Computed properties of Pt4Se4TeS3 (P3m1)

Pt4Se4TeS3 was built from PtSeTe (P3m1; itself made from PtSe2 by substitution) by replacing 75% of the Te by S in an ordered pattern.

Method
PBE+D3(BJ): plane-wave DFT (VASP), gave the structure

Computing times, on virtual CPUs of a shared server
Method | k-points | One run
PBE+D3(BJ) (VASP) | 7×5×5 | 3.9 min on 1 CPU
One run is the wall time to compute the 12-atom cell from scratch, at fixed geometry with those k-points, plus any analysis of its bands, orbitals and charges, which differs between methods.

The density of states is a broadened average over interpolated bands, and can be 20% or more from the value at the Fermi level itself. The formation energy's elemental references include the S8 molecule.

Structure
The crystal is trigonal, P3m1 (No. 156), with a = 7.461 Å, c = 4.866 Å. Its sites are Se 3d (0.1656, 0.3313, 0.748), 1c (2/3, 1/3, 0.705); S 3d (0.3393, 0.1697, 0.243); Te 1b (1/3, 2/3, 0.302); Pt 1a (0, 0, 0.016), 3d (0.5046, 0.0091, 0.002).

Properties
Property | PBE+D3(BJ)
Formation energy (eV/atom) | −0.390
Volume per atom (Å³) | 19.55
Density of states within 0.4 eV of E_F (states/eV per atom) | 0.23

It has no band gap in PBE+D3(BJ), and the states at the Fermi level are mainly Pt d and Se p.

Stability
Its PBE+D3(BJ) energy of mixing from PtSeTe and PtSeS in the P3m1 structure is +16 meV/atom.